VCrW6 (Pmmn)

This crystal was derived from VW3 (Immm) by making a 2 + 2 superlattice of V and Cr (001) planes ({110} on the underlying cubic axes).

r2SCAN: meta-GGA DFT (VASP), gave the structure
PBEsol: plane-wave DFT (GPAW), relaxed for itself
SevenNet-0: machine-learned potential, relaxed for itself
OFR2: meta-GGA DFT (VASP), at the r2SCAN geometry

Computing times, on virtual CPUs of a shared Intel Xeon server
Method | k-points | One run
r2SCAN (VASP) | 9×7×2 | not given
r2SCAN (GPAW) | 9×7×2 | 13 min on 8 CPUs
PBEsol (GPAW) | 9×7×2 | 8 min on 8 CPUs
OFR2 (VASP) | 9×7×2 | not given
SevenNet-0 | n/a | under 1 s on 1 CPU
PBEsol+DMFT (w2dynamics) | 12×8×2 | not given
One run is the wall time to compute the 16-atom cell from scratch, at fixed geometry with those k-points, plus any analysis of its bands, orbitals and charges, which differs between methods. DMFT's k-points and times are for primitive cells, which can have fewer atoms, and one run covers its bands and all the iterations of its loop.

The properties listed below are for a state with no moment on Cr. OFR2 is an orbital-free form of r2SCAN, made for metals, which takes the density's Laplacian in place of the kinetic energy density. The density of states is a broadened average over interpolated bands, and can be 20% or more from the value at the Fermi level itself.

The crystal is orthorhombic (Pmmn). Its primitive cell in POSCAR format:
VCrW6
1.0
3.1172 0 0
0 4.4112 0
0 0 17.5617
Cr V W
2 2 12
Direct
0 0 0.0013
0.5 0.5 0.2487
0 0 0.4987
0.5 0.5 0.7513
0.5 0.5 0.0008
0.5 0.5 0.499
0 0 0.2492
0 0 0.751
0 0.5 0.127
0 0.5 0.6254
0.5 0 0.374
0.5 0 0.8782
0.5 0 0.123
0.5 0 0.6246
0 0.5 0.3718
0 0.5 0.876

At 0 K, SevenNet-0 finds no imaginary vibration in a supercell of 64 atoms. In r2SCAN it is unstable against its elements.

Formation energy (eV/atom): r2SCAN gives 0.021, SevenNet-0 gives −0.104
Volume per atom (Å³): r2SCAN gives 15.09, PBEsol gives 14.85, SevenNet-0 gives 15.41
Bulk modulus (GPa): SevenNet-0 gives 290
Density of states within 0.4 eV of E_F (states/eV per atom): r2SCAN gives 0.46, PBEsol gives 0.53, OFR2 gives 0.51

It has no band gap in r2SCAN, and the states at the Fermi level are mainly W d and Cr d. Dynamical mean-field theory (PBEsol+DMFT in w2dynamics; U = 4.5 eV and J = 0.7 eV on Cr d; U = 4.9 eV and J = 0.64 eV on V d) describes the paramagnet at 600 K. Such results depend on U and J. The paramagnet is a Fermi liquid. It has a mass enhancement of 1.1 and no large unscreened d moment.